Relaxed structures: Sr2Pd2Zn3

One point defect at a time was put into Sr2Pd2Zn3: Zn vacancy (4-fold site); Pd-on-Zn antisite (4-fold site); B interstitial. The perfect cell has 28 atoms. Its lattice was held, and the atoms relaxed.

Sr2Pd2Zn3 (C2/m), relaxed in r2SCAN+D3(BJ):
{"group": "C2/m", "cell": {"a": 10.867, "b": 4.107, "c": 7.471, "beta": 116.71}, "sites": [["Pd", "4i", 0.1308, 0.5, 0.2012], ["Sr", "4i", 0.1343, 0.5, 0.7615], ["Zn", "2a", 0, 0, 0], ["Zn", "4i", 0.1582, 0, 0.4346]]}

A neutral Zn vacancy (4-fold site) in Sr2Pd2Zn3 (C2/m), 28-atom cell, relaxed in r2SCAN:
{"group": "C2/m", "cell": {"a": 15.106, "b": 8.242, "c": 10.992, "beta": 116.87}, "sites": [["Pd", "4i", 0.0993, 0.5, 0.6305], ["Pd", "4i", 0.1013, 0, 0.6331], ["Pd", "8j", 0.1025, 0.2503, 0.1327], ["Sr", "4i", 0.1183, 0.5, 0.3639], ["Sr", "4i", 0.1208, 0, 0.3676], ["Sr", "8j", 0.1177, 0.2466, 0.8691], ["Zn", "2b", 0, 0.5, 0], ["Zn", "4h", 0, 0.2491, 0.5], ["Zn", "4i", 0.2163, 0.5, 0.1572], ["Zn", "4i", 0.2182, 0, 0.1618], ["Zn", "8j", 0.2156, 0.251, 0.6596]]}

A neutral Zn vacancy (4-fold site) in Sr2Pd2Zn3 (C2/m), 28-atom cell, relaxed in PBEsol:
{"group": "C2/m", "cell": {"a": 14.897, "b": 8.224, "c": 10.839, "beta": 116.81}, "sites": [["Pd", "4i", 0.0993, 0.5, 0.6305], ["Pd", "4i", 0.1018, 0, 0.6325], ["Pd", "8j", 0.1002, 0.2475, 0.1302], ["Sr", "4i", 0.1177, 0.5, 0.3623], ["Sr", "4i", 0.12, 0, 0.3659], ["Sr", "8j", 0.1179, 0.2462, 0.8673], ["Zn", "2b", 0, 0.5, 0], ["Zn", "4h", 0, 0.249, 0.5], ["Zn", "4i", 0.2146, 0.5, 0.1544], ["Zn", "4i", 0.2177, 0, 0.1587], ["Zn", "8j", 0.2168, 0.2511, 0.6586]]}

A neutral Pd-on-Zn antisite (4-fold site) in Sr2Pd2Zn3 (C2/m), 28-atom cell, relaxed in r2SCAN:
{"group": "C2/m", "cell": {"a": 15.106, "b": 8.242, "c": 10.992, "beta": 116.87}, "sites": [["Pd", "2a", 0, 0, 0], ["Pd", "4i", 0.0971, 0, 0.6287], ["Pd", "4i", 0.1027, 0.5, 0.6366], ["Pd", "8j", 0.1065, 0.2628, 0.1396], ["Sr", "4i", 0.1175, 0, 0.3619], ["Sr", "4i", 0.1207, 0.5, 0.37], ["Sr", "8j", 0.1157, 0.2466, 0.8704], ["Zn", "2b", 0, 0.5, 0], ["Zn", "4h", 0, 0.2534, 0.5], ["Zn", "4i", 0.2097, 0, 0.1536], ["Zn", "4i", 0.2233, 0.5, 0.1648], ["Zn", "8j", 0.2131, 0.2502, 0.6587]]}

A neutral Pd-on-Zn antisite (4-fold site) in Sr2Pd2Zn3 (C2/m), 28-atom cell, relaxed in PBEsol:
{"group": "C2/m", "cell": {"a": 14.897, "b": 8.224, "c": 10.839, "beta": 116.81}, "sites": [["Pd", "2a", 0, 0, 0], ["Pd", "4i", 0.0973, 0, 0.6283], ["Pd", "4i", 0.1028, 0.5, 0.6366], ["Pd", "8j", 0.1053, 0.2619, 0.1384], ["Sr", "4i", 0.1169, 0, 0.3602], ["Sr", "4i", 0.1203, 0.5, 0.3688], ["Sr", "8j", 0.1157, 0.2466, 0.8687], ["Zn", "2b", 0, 0.5, 0], ["Zn", "4h", 0, 0.2535, 0.5], ["Zn", "4i", 0.2096, 0, 0.1512], ["Zn", "4i", 0.2224, 0.5, 0.1621], ["Zn", "8j", 0.2137, 0.2499, 0.6567]]}

A neutral B interstitial in Sr2Pd2Zn3 (C2/m), 28-atom cell, relaxed in r2SCAN:
29
Lattice="0 -8.2422 0 3.3798 -4.1211 -6.7546 7.6118 4.1211 6.699" pbc="T T T"
Pd 4.11 -6.182 -5.519
Pd 4.032 -10.303 -5.383
Zn 3.552 -8.203 -3.929
Zn 3.552 -4.161 -3.929
B 4.359 -6.182 -3.364
Zn 6.39 -6.182 -3.006
Zn 5.153 -2.061 -2.994
Pd 4.799 -7.85 -1.691
Pd 4.799 -4.513 -1.691
Sr 2.248 -2.061 -1.715
Sr 7.829 -8.407 -1.575
Sr 2.114 -6.182 -1.608
Sr 7.829 -3.957 -1.575
Zn 5.332 -2.061 -0.405
Zn 10.942 -8.23 -0.096
Zn 10.942 -4.134 -0.096
Zn 5.616 -6.182 0.09
Pd 6.149 -3.931 1.208
Pd 6.149 -0.19 1.208
Sr 8.647 -6.182 1.511
Sr 3.185 -4.165 1.501
Sr 3.185 0.044 1.501
Sr 8.639 -2.061 1.634
Zn 5.771 -6.182 2.766
Zn 5.537 -2.061 2.98
Zn 7.22 -4.117 3.676
Zn 7.22 -0.004 3.676
Pd 6.797 -2.061 5.311
Pd 6.908 2.061 5.275

A neutral B interstitial in Sr2Pd2Zn3 (C2/m), 28-atom cell, relaxed in PBEsol:
29
Lattice="0 -8.2238 0 3.3294 -4.1119 -6.6631 7.5098 4.1119 6.6141" pbc="T T T"
Pd 4.061 -6.168 -5.427
Pd 3.964 -10.28 -5.312
Zn 3.47 -8.184 -3.879
Zn 3.47 -4.151 -3.879
B 4.297 -6.168 -3.283
Zn 6.333 -6.168 -2.966
Zn 5.101 -2.056 -2.955
Pd 4.73 -7.835 -1.67
Pd 4.73 -4.501 -1.67
Sr 2.234 -2.056 -1.683
Sr 7.729 -8.392 -1.554
Sr 2.075 -6.168 -1.572
Sr 7.729 -3.944 -1.554
Zn 5.26 -2.056 -0.38
Zn 10.786 -8.214 -0.087
Zn 10.786 -4.122 -0.087
Zn 5.54 -6.168 0.079
Pd 6.069 -3.938 1.191
Pd 6.069 -0.174 1.191
Sr 8.51 -6.168 1.489
Sr 3.129 -4.161 1.481
Sr 3.129 0.049 1.481
Sr 8.517 -2.056 1.597
Zn 5.672 -6.168 2.738
Zn 5.465 -2.056 2.921
Zn 7.149 -4.104 3.633
Zn 7.149 -0.008 3.633
Pd 6.687 -2.056 5.25
Pd 6.823 2.056 5.209

A neutral B interstitial in Sr2Pd2Zn3 (C2/m), 28-atom cell, relaxed in r2SCAN+D3(BJ):
29
Lattice="0 -8.2137 0 3.3327 -4.1069 -6.6861 7.5339 4.1069 6.6451" pbc="T T T"
Pd 4.062 -6.16 -5.482
Pd 3.979 -10.267 -5.325
Zn 3.478 -8.17 -3.885
Zn 3.478 -4.151 -3.885
B 4.307 -6.16 -3.338
Zn 5.119 -2.053 -2.965
Zn 6.321 -6.16 -2.94
Pd 4.737 -7.85 -1.656
Pd 4.737 -4.471 -1.656
Sr 2.233 -2.053 -1.703
Sr 7.745 -8.388 -1.551
Sr 2.096 -6.16 -1.581
Sr 7.745 -3.932 -1.551
Zn 5.262 -2.053 -0.39
Zn 10.816 -8.198 -0.084
Zn 10.816 -4.122 -0.084
Zn 5.549 -6.16 0.089
Pd 6.083 -3.918 1.2
Pd 6.083 -0.189 1.2
Sr 8.541 -6.16 1.505
Sr 3.142 -4.147 1.498
Sr 3.142 0.04 1.498
Sr 8.548 -2.053 1.63
Zn 5.687 -6.16 2.747
Zn 5.475 -2.053 2.958
Zn 7.17 -4.104 3.645
Zn 7.17 -0.002 3.645
Pd 6.839 2.053 5.23
Pd 6.72 -2.053 5.27
